Relaxed structures: InSb

The outermost plane of Sb on both faces of a (110) film of InSb was replaced by N, P or As. The film has 8 atoms in its cell. They relaxed, at the in-plane lattice that an earlier step gave it.

A (110) film of InSb, about 9 Å thick, relaxed in LDA (VASP):
8
Lattice="6.4608 0 0 0 4.5685 0 0 0 19.854" pbc="T T F"
Sb 4.882 0 6.187
In 3.558 2.284 7.088
In 6.273 0 8.63
Sb 1.439 2.284 8.881
Sb 4.67 0 10.973
In 3.042 2.284 11.224
In 0.328 0 12.766
Sb 1.651 2.284 13.667

A (110) film of InSb, about 9 Å thick, with N for the outermost Sb, relaxed in LDA (VASP):
8
Lattice="6.4608 0 0 0 4.5685 0 0 0 20.4806" pbc="T T F"
In 3.996 2.284 7.616
N 4.45 0 7.782
In 6.204 0 8.959
Sb 1.503 2.284 9.014
Sb 4.733 0 11.467
In 2.974 2.284 11.521
N 1.219 2.284 12.698
In 0.765 0 12.864

A (110) film of InSb, about 9 Å thick, with P for the outermost Sb, relaxed in LDA (VASP):
8
Lattice="6.4608 0 0 0 4.5685 0 0 0 20.4806" pbc="T T F"
P 4.8 0 6.906
In 3.699 2.284 7.497
In 6.234 0 8.989
Sb 1.419 2.284 9.112
Sb 4.649 0 11.369
In 3.004 2.284 11.492
In 0.468 0 12.983
P 1.57 2.284 13.575

A (110) film of InSb, about 9 Å thick, with As for the outermost Sb, relaxed in LDA (VASP):
8
Lattice="6.4608 0 0 0 4.5685 0 0 0 20.4806" pbc="T T F"
As 4.835 0 6.761
In 3.654 2.284 7.461
In 6.24 0 8.98
Sb 1.422 2.284 9.135
Sb 4.652 0 11.345
In 3.01 2.284 11.501
In 0.424 0 13.019
As 1.605 2.284 13.719
